Crystal record: VMoN2 (P312)

This crystal was built from TiMoN2 (P312; itself made from MoN by substitution) by replacing Ti by V.

r2SCAN: meta-GGA DFT (our DFT code), gave the structure
HSE06: hybrid DFT (our DFT code), relaxed for itself
PBEsol: plane-wave DFT (our DFT code), relaxed for itself

Computing times, on virtual CPUs of a shared AMD EPYC server
Method | k-points | One run
r2SCAN (our DFT code) | 8×8×6 | 59 s on 1 CPU
PBEsol (our DFT code) | 8×8×6 | 34 s on 1 CPU
TPSS (VASP) | 8×8×6 | not given
r2SCAN-L (VASP) | 8×8×6 | not given
HSE06 (our DFT code) | 8×8×6 | 64 s on 6 CPUs
One run is the wall time to compute the 12-atom cell from scratch, at fixed geometry with those k-points, plus any analysis of its bands, orbitals and charges, which differs between methods.

The resistivity is only the part that phonons cause in a perfect, ordered crystal, by the Boltzmann equation with harmonic phonons and no thermal expansion. In tests, half of 74 compounds measured 1.1 to 2 times r2SCAN's value, or 1.2 to 2.1 times PBEsol's, in part from their defects. A quarter measured more, carbides often several times as much, and a few about a third less than was computed. The mean over directions is the inverse of the mean conductivity, and is near a polycrystal's value. HSE06 tends to make a metal's bands too wide and its moments too large, so a GGA is often nearer to measurement.

Method | Formation energy (eV/atom) | Volume per atom (Å³) | Resistivity from phonons at 300 K (mean over directions), in μΩ cm | Bulk modulus (GPa)
r2SCAN | −0.856 | 9.29 | n/a | n/a
HSE06 | −0.753 | 9.07 | n/a | n/a
PBEsol | −0.931 | 9.12 | 22.6 | 366

It has no band gap in r2SCAN, and the states at the Fermi level are mainly V d and Mo d. It has none in HSE06 either.

At 0 K, r2SCAN finds an imaginary vibration in a supercell of 216 atoms, which may only come from too few k-points, though PBEsol finds no imaginary vibration in a supercell of 216 atoms.

The crystal is trigonal (P312). Its primitive cell in POSCAR format:
VMoN2
1.0
4.8526 0 0
-2.4263 4.2025 0
0 0 5.4672
N V Mo
6 3 3
Direct
0.3457 0.0056 0.2442
0.3457 0.3401 0.7558
0.6599 0.6543 0.2442
0.6599 0.0056 0.7558
0.9944 0.3401 0.2442
0.9944 0.6543 0.7558
0.3333 0.6667 0
0.6667 0.3333 0
0.6667 0.3333 0.5
0 0 0
0 0 0.5
0.3333 0.6667 0.5